Relaxed structures: SnGeSe2

The Ge and Sn atoms of SnGeSe2 were arranged in different patterns on the sites that they share. All patterns used one cell of 16 atoms with 8 of these sites, and the atoms and the lattice relaxed.

SnGeSe2 (Pmn21), relaxed in r2SCAN+rVV10 (VASP):
{"group": "Pmn2_1", "cell": {"a": 3.961, "b": 11.184, "c": 4.576}, "sites": [["Ge", "2a", 0, 0.877, 0.8658], ["Se", "2a", 0, 0.0985, 0.0047], ["Se", "2a", 0, 0.6058, 0.508], ["Sn", "2a", 0, 0.3614, 0.5994]]}

SnGeSe2 (Pmc21), relaxed in r2SCAN+rVV10 (VASP):
{"group": "Pmc2_1", "cell": {"a": 3.954, "b": 4.576, "c": 11.193}, "sites": [["Ge", "2a", 0, 0.3755, 0.3755], ["Se", "2a", 0, 0.2691, 0.1535], ["Se", "2b", 0.5, 0.2615, 0.8578], ["Sn", "2b", 0.5, 0.1361, 0.6116]]}

SnGeSe2 (P21/m), relaxed in r2SCAN+rVV10 (VASP):
{"group": "P2_1/m", "cell": {"a": 4.555, "b": 3.967, "c": 11.291, "beta": 90.45}, "sites": [["Ge", "2e", 0.3731, 0.25, 0.1206], ["Se", "2e", 0.0075, 0.75, 0.1395], ["Se", "2e", 0.485, 0.25, 0.3442], ["Sn", "2e", 0.1048, 0.25, 0.6224]]}
